Relaxed structures: InScN2

In InScN2, every Sc atom was replaced by Al or Ga. Each began in the structure of InScN2, and the atoms and the lattice relaxed within its symmetry.

InGaN2 (P4/mmm), held on the lattice of InScN2, relaxed in PBEsol (VASP):
{"group": "P4/mmm", "cell": {"a": 3.22, "c": 4.607}, "sites": [["Ga", "1d", 0.5, 0.5, 0.5], ["In", "1a", 0, 0, 0], ["N", "1b", 0, 0, 0.5], ["N", "1c", 0.5, 0.5, 0]]}
